Monoclinic Mg2Pt2TiMnO8 from first principles

This crystal was built from MgPtTiO4 (Imma; itself made from MgV2O4 by substitution) by replacing 50% of the Ti by Mn in an ordered pattern.

VASP relaxed the cell in PBEsol, with PBE PAW potentials (O, Mg, Ti_sv, Mn_pv, Pt), a 520 eV cutoff, Gaussian smearing of 0.1 eV. A copy was also relaxed with the machine-learned potential PET-OMat-S.

Computing times, on virtual CPUs of a shared server
Method | k-points | One run
PBEsol (VASP) | 8×8×8 | 7.7 min on 16 CPUs
PET-OMat-S | n/a | under 1 s on 1 CPU
One run is the wall time to compute the 14-atom cell from scratch, at fixed geometry with those k-points, plus any analysis of its bands, orbitals and charges, which differs between methods.

An atom moved by 1.0 Å as the cell relaxed, so its bonds may not be those that it was built with. The density of states is a broadened average over interpolated bands, and can be 20% or more from the value at the Fermi level itself. PBEsol often misses the gap of magnetic compounds like this one. The formation energy's elemental references include antiferromagnetic fcc Mn. The spins were started parallel, and another order may lie lower.

The crystal is monoclinic, C2/m (No. 12), with a = 11.056 Å, b = 5.972 Å, c = 5.508 Å, β = 112.2°. Its sites are O 8j (0.0364, 0.212, 0.274), 4i (0.3038, 0, 0.245), 4i (0.2047, 0, 0.728); Mg 4i (0.6313, 0, 0.364); Mn 2a (0, 0, 0); Ti 2c (0, 0, 1/2); Pt 4e (1/4, 1/4, 0).

Property | PBEsol | PET-OMat-S
Formation energy (eV/atom) | −1.778 | n/a
Spin moment per atom (μB) | 0.30 | n/a
Volume per atom (Å³) | 12.03 | 12.57
Bulk modulus (GPa) | n/a | 116
Density of states within 0.4 eV of E_F (states/eV per atom) | 0.19 | n/a

It has no band gap in PBEsol, and the states at the Fermi level are mainly Pt d and O p.

At 0 K, PET-OMat-S finds no imaginary vibration at the zone centre.